Relaxed structures: ZrAuGa

Films of ZrAuGa with (11-20) faces were cut to different thicknesses. Each has the bulk's composition, and bare surfaces. The in-plane lattice was held at the bulk's, and all atoms relaxed.

ZrAuGa (P-6m2), relaxed in r2SCAN:
{"group": "P-6m2", "cell": {"a": 4.344, "c": 6.794}, "sites": [["Au", "2h", "1/3", "2/3", 0.2119], ["Ga", "2i", "2/3", "1/3", 0.2888], ["Zr", "1a", 0, 0, 0], ["Zr", "1b", 0, 0, 0.5]]}

ZrAuGa (P-6m2), relaxed in r2SCAN+SOC:
{"group": "P-6m2", "cell": {"a": 4.334, "c": 6.8}, "sites": [["Au", "2h", "1/3", "2/3", 0.2114], ["Ga", "2i", "2/3", "1/3", 0.2887], ["Zr", "1a", 0, 0, 0], ["Zr", "1b", 0, 0, 0.5]]}

The (11-20) surface of ZrAuGa (P-6m2), 4.3 Å film, relaxed in r2SCAN:
12
Lattice="6.7937 0 0 0 7.524 0 0 0 15.165" pbc="T T F"
Ga 1.704 6.113 6.262
Ga 5.09 6.113 6.262
Au 1.696 1.403 6.373
Au 5.098 1.403 6.373
Zr 0 3.769 6.977
Zr 3.397 3.769 6.974
Zr 0 0.007 8.188
Zr 3.397 0.007 8.191
Au 1.696 5.165 8.792
Au 5.098 5.165 8.792
Ga 1.704 2.351 8.903
Ga 5.09 2.351 8.903

The (11-20) surface of ZrAuGa (P-6m2), 4.3 Å film, relaxed in PBEsol:
12
Lattice="6.6755 0 0 0 7.4998 0 0 0 15.165" pbc="T T F"
Ga 1.675 6.104 6.25
Ga 5.001 6.104 6.25
Au 1.667 1.396 6.394
Au 5.008 1.396 6.394
Zr 0 3.75 6.962
Zr 3.338 3.75 6.959
Zr 0 0 8.203
Zr 3.338 0 8.206
Au 1.667 5.146 8.771
Au 5.008 5.146 8.771
Ga 1.675 2.354 8.915
Ga 5.001 2.354 8.915

The (11-20) surface of ZrAuGa (P-6m2), 4.3 Å film, relaxed in r2SCAN+SOC:
12
Lattice="6.8 0 0 0 7.5059 0 0 0 15.165" pbc="T T F"
Ga 1.705 6.106 6.243
Ga 5.095 6.106 6.243
Au 1.699 1.397 6.404
Au 5.102 1.397 6.404
Zr 0 3.756 6.964
Zr 3.4 3.756 6.962
Zr 0 0.003 8.201
Zr 3.4 0.003 8.203
Au 1.699 5.15 8.761
Au 5.102 5.15 8.761
Ga 1.705 2.353 8.922
Ga 5.095 2.353 8.922

The (11-20) surface of ZrAuGa (P-6m2), 6.5 Å film, relaxed in r2SCAN:
18
Lattice="6.7937 0 0 0 7.524 0 0 0 17.3301" pbc="T T F"
Ga 1.949 6.169 6.241
Ga 4.845 6.169 6.241
Au 1.766 1.202 6.535
Au 5.028 1.202 6.535
Zr 0 3.699 6.686
Zr 3.397 3.846 6.732
Zr 0 0.156 8.665
Ga 1.785 2.614 8.665
Ga 5.009 2.614 8.665
Au 1.422 5.205 8.665
Au 5.372 5.205 8.665
Zr 3.397 7.345 8.665
Zr 0 3.699 10.644
Zr 3.397 3.846 10.598
Au 1.766 1.202 10.795
Au 5.028 1.202 10.795
Ga 1.949 6.169 11.089
Ga 4.845 6.169 11.089

The (11-20) surface of ZrAuGa (P-6m2), 6.5 Å film, relaxed in PBEsol:
18
Lattice="6.6755 0 0 0 7.4998 0 0 0 17.3301" pbc="T T F"
Ga 1.812 6.151 6.248
Ga 4.863 6.151 6.248
Au 1.781 1.211 6.533
Au 4.894 1.211 6.533
Zr 0 3.663 6.673
Zr 3.338 3.847 6.746
Zr 0 0.158 8.665
Ga 1.745 2.591 8.665
Ga 4.93 2.591 8.665
Au 1.407 5.17 8.665
Au 5.268 5.17 8.665
Zr 3.338 7.352 8.665
Zr 3.338 3.847 10.584
Zr 0 3.663 10.657
Au 1.781 1.211 10.797
Au 4.894 1.211 10.797
Ga 1.812 6.151 11.082
Ga 4.863 6.151 11.082

The (11-20) surface of ZrAuGa (P-6m2), 6.5 Å film, relaxed in r2SCAN+SOC:
18
Lattice="6.8 0 0 0 7.5059 0 0 0 17.3301" pbc="T T F"
Ga 1.941 6.161 6.246
Ga 4.859 6.161 6.246
Au 1.795 1.207 6.552
Au 5.005 1.207 6.552
Zr 0 3.663 6.693
Zr 3.4 3.843 6.732
Zr 0 0.166 8.665
Ga 1.798 2.611 8.665
Ga 5.002 2.611 8.665
Au 1.41 5.192 8.665
Au 5.39 5.192 8.665
Zr 3.4 7.298 8.665
Zr 0 3.663 10.637
Zr 3.4 3.843 10.598
Au 1.795 1.207 10.778
Au 5.005 1.207 10.778
Ga 1.941 6.161 11.084
Ga 4.859 6.161 11.084

The (11-20) surface of ZrAuGa (P-6m2), 8.7 Å film, relaxed in r2SCAN:
24
Lattice="6.7937 0 0 0 7.524 0 0 0 19.4951" pbc="T T F"
Ga 1.888 6.186 6.351
Ga 4.906 6.186 6.351
Au 1.496 1.316 6.485
Au 5.297 1.316 6.485
Zr 0 3.891 6.568
Zr 3.397 3.874 6.69
Zr 0 7.476 8.462
Zr 3.397 7.412 8.55
Ga 1.984 2.515 8.687
Ga 4.81 2.515 8.687
Au 1.421 4.99 8.751
Au 5.372 4.99 8.751
Au 1.421 1.228 10.744
Au 5.372 1.228 10.744
Ga 1.984 6.277 10.808
Ga 4.81 6.277 10.808
Zr 3.397 3.65 10.945
Zr 0 3.715 11.033
Zr 3.397 0.112 12.805
Zr 0 0.129 12.927
Au 1.496 5.078 13.01
Au 5.297 5.078 13.01
Ga 1.888 2.424 13.144
Ga 4.906 2.424 13.144

The (11-20) surface of ZrAuGa (P-6m2), 8.7 Å film, relaxed in PBEsol:
24
Lattice="6.6755 0 0 0 7.4998 0 0 0 19.4951" pbc="T T F"
Ga 1.846 6.149 6.327
Ga 4.83 6.149 6.327
Au 1.554 1.277 6.482
Au 5.121 1.277 6.482
Zr 0 3.793 6.611
Zr 3.338 3.808 6.665
Zr 0 0.006 8.483
Zr 3.338 7.426 8.549
Ga 1.899 2.538 8.693
Ga 4.776 2.538 8.693
Au 1.422 5.019 8.727
Au 5.254 5.019 8.727
Au 1.422 1.269 10.768
Au 5.254 1.269 10.768
Ga 1.899 6.288 10.803
Ga 4.776 6.288 10.803
Zr 3.338 3.676 10.946
Zr 0 3.756 11.012
Zr 3.338 0.058 12.831
Zr 0 0.044 12.884
Au 1.554 5.027 13.013
Au 5.121 5.027 13.013
Ga 1.846 2.399 13.168
Ga 4.83 2.399 13.168

The (11-20) surface of ZrAuGa (P-6m2), 8.7 Å film, relaxed in r2SCAN+SOC:
24
Lattice="6.8 0 0 0 7.5059 0 0 0 19.4951" pbc="T T F"
Ga 1.898 6.173 6.339
Ga 4.902 6.173 6.339
Au 1.499 1.306 6.508
Au 5.301 1.306 6.508
Zr 0 3.859 6.571
Zr 3.4 3.858 6.704
Zr 3.4 7.405 8.543
Zr 0 7.468 8.478
Ga 1.98 2.512 8.702
Ga 4.82 2.512 8.702
Au 1.419 4.985 8.736
Au 5.381 4.985 8.736
Au 1.419 1.232 10.759
Au 5.381 1.232 10.759
Ga 1.98 6.265 10.793
Ga 4.82 6.265 10.793
Zr 0 3.715 11.017
Zr 3.4 3.652 10.952
Zr 3.4 0.105 12.791
Zr 0 0.106 12.924
Au 1.499 5.059 12.988
Au 5.301 5.059 12.988
Ga 1.898 2.42 13.156
Ga 4.902 2.42 13.156
